Relaxed structures: Fe8Co5Pd3

Biaxial strain was applied to Fe8Co5Pd3 in the (001) plane. Positive strain is tensile. Indices refer to the conventional cell of the ordered crystal (Cmm2). The atoms and the rest of the lattice relaxed, so that the only stress is the imposed one.

Fe8Co5Pd3 (Cmm2), -3% biaxial strain in the (001) plane, spin-polarized, relaxed in PBE (VASP):
{"group": "Cmm2", "cell": {"a": 5.357, "b": 8.158, "c": 8.87}, "sites": [["Co", "2a", 0, 0, 0.2398], ["Co", "2a", 0, 0, 0.7773], ["Co", "2b", 0, 0.5, 0.7779], ["Co", "4e", 0, 0.2477, 0.9818], ["Fe", "4c", 0.25, 0.25, 0.2087], ["Fe", "4c", 0.25, 0.25, 0.7461], ["Fe", "4d", 0.2428, 0.5, 0.5508], ["Fe", "4d", 0.246, 0.5, 0.0074], ["Pd", "2b", 0, 0.5, 0.2815], ["Pd", "4e", 0, 0.2388, 0.467]]}

Fe8Co5Pd3 (Cmm2), -1.5% biaxial strain in the (001) plane, spin-polarized, relaxed in PBE (VASP):
{"group": "Cmm2", "cell": {"a": 5.44, "b": 8.284, "c": 8.72}, "sites": [["Co", "2a", 0, 0, 0.2256], ["Co", "2a", 0, 0, 0.7573], ["Co", "2b", 0, 0.5, 0.2258], ["Co", "4e", 0, 0.2477, 0.0165], ["Fe", "4c", 0.25, 0.25, 0.2523], ["Fe", "4c", 0.25, 0.25, 0.7892], ["Fe", "4d", 0.2459, 0.5, 0.4537], ["Fe", "4d", 0.2467, 0.5, 0.9936], ["Pd", "2b", 0, 0.5, 0.721], ["Pd", "4e", 0, 0.2409, 0.5299]]}

Fe8Co5Pd3 (Cmm2), +1.5% biaxial strain in the (001) plane, spin-polarized, relaxed in PBE (VASP):
{"group": "Cmm2", "cell": {"a": 5.606, "b": 8.536, "c": 8.472}, "sites": [["Co", "2a", 0, 0, 0.2298], ["Co", "2a", 0, 0, 0.7524], ["Co", "2b", 0, 0.5, 0.2309], ["Co", "4e", 0, 0.2481, 0.0146], ["Fe", "4c", 0.25, 0.25, 0.2501], ["Fe", "4c", 0.25, 0.25, 0.7857], ["Fe", "4d", 0.2492, 0.5, 0.9948], ["Fe", "4d", 0.2495, 0, 0.4616], ["Pd", "2b", 0, 0.5, 0.7252], ["Pd", "4e", 0, 0.2435, 0.524]]}

Fe8Co5Pd3 (Cmm2), +3% biaxial strain in the (001) plane, spin-polarized, relaxed in PBE (VASP):
{"group": "Cmm2", "cell": {"a": 5.689, "b": 8.663, "c": 8.36}, "sites": [["Co", "2a", 0, 0, 0.2317], ["Co", "2a", 0, 0, 0.7508], ["Co", "2b", 0, 0.5, 0.2339], ["Co", "4e", 0, 0.2484, 0.0134], ["Fe", "4c", 0.25, 0.25, 0.2487], ["Fe", "4c", 0.25, 0.25, 0.7833], ["Fe", "4d", 0.246, 0, 0.4662], ["Fe", "4d", 0.2494, 0, 0.9958], ["Pd", "2b", 0, 0.5, 0.7279], ["Pd", "4e", 0, 0.2454, 0.5205]]}

Fe8Co5Pd3 (Cmm2), +3% biaxial strain in the (001) plane, other dimensions held, spin-polarized, relaxed in PBE (VASP):
{"group": "Cmm2", "cell": {"a": 5.689, "b": 8.663, "c": 8.59}, "sites": [["Co", "2a", 0, 0, 0.2301], ["Co", "2a", 0, 0, 0.7555], ["Co", "2b", 0, 0.5, 0.2313], ["Co", "4e", 0, 0.248, 0.0139], ["Fe", "4c", 0.25, 0.25, 0.249], ["Fe", "4c", 0.25, 0.25, 0.7853], ["Fe", "4d", 0.2492, 0.5, 0.9955], ["Fe", "4d", 0.2496, 0, 0.4614], ["Pd", "2b", 0, 0.5, 0.7252], ["Pd", "4e", 0, 0.2431, 0.5239]]}
